Crystal record: AlGaS3 (Pmm2)

AlGaS3 was modelled from Ga2Se3 (Imm2) by making a 1 + 1 superlattice of Ga and Al (001) planes, then replacing Se by S.

Method
We optimised the atoms and lattice with plane-wave HSE06 in our DFT code, keeping the symmetry. For comparison we relaxed it with r2SCAN (our DFT code) and the machine-learned potential PET-OMAD-S.

Computing times, on virtual CPUs of a shared Intel Xeon server
Method | k-points | One run
HSE06 (our DFT code) | 7×5×2 | 88 s on 2 CPUs
r2SCAN (our DFT code) | 7×5×2 | 70 s on 1 CPU
SCAN (GPAW) | 7×5×2 | not given
MGGAC (VASP) | 7×5×2 | not given
HSE03 (VASP) | 4×3×1 | not given
PET-OMAD-S | n/a | under 1 s on 1 CPU
One run is the wall time to compute the 10-atom cell from scratch, at fixed geometry with those k-points, plus any analysis of its bands, orbitals and charges, which differs between methods.

The formation energy's elemental references include the S8 molecule.

Properties
Band gap (eV): HSE06 gives 2.87, r2SCAN gives 2.24
Formation energy (eV/atom): HSE06 gives −0.991, r2SCAN gives −1.048, PET-OMAD-S gives −0.866
Volume per atom (Å³): HSE06 gives 22.20, r2SCAN gives 21.93, PET-OMAD-S gives 21.27
Bulk modulus (GPa): PET-OMAD-S gives 31
Harmonic-mean electron mass (m_e): HSE06 gives 0.320, r2SCAN gives 0.342
Harmonic-mean hole mass (m_e): HSE06 gives 1.03, r2SCAN gives 1.06

In HSE06 the gap is direct.

Stability
At 0 K, PET-OMAD-S finds no imaginary vibration in a supercell of 80 atoms.

Structure
The crystal is orthorhombic (Pmm2). Its primitive cell in POSCAR format:
AlGaS3
1.0
0 3.6785 0
0 0 5.3974
11.183 0 0
Al Ga S
2 2 6
Direct
0 0.9975 0.841
0 0.9975 0.159
0.5 0.496 0.3404
0.5 0.496 0.6596
0 0.2301 0
0.5 0.7355 0.5
0 0.235 0.6705
0.5 0.7436 0.1698
0 0.235 0.3295
0.5 0.7436 0.8302

Al has 4 S at 2.18 to 2.30 Å; Ga has 4 S at 2.20 to 2.33 Å.